Relaxed structures: BaAgInGa2

In BaAgInGa2, every In atom was replaced by Al or Pb. Each began in the structure of BaAgInGa2, and the atoms and the lattice relaxed within its symmetry.

BaAgAlGa2 (Imm2), held on the lattice of BaAgInGa2, relaxed in r2SCAN (VASP):
{"group": "Imm2", "cell": {"a": 4.579, "b": 4.584, "c": 11.725}, "sites": [["Ag", "2a", 0, 0, 0.3715], ["Al", "2b", 0, 0.5, 0.7475], ["Ba", "2a", 0, 0, 0.0001], ["Ga", "2a", 0, 0, 0.6164], ["Ga", "2b", 0, 0.5, 0.248]]}
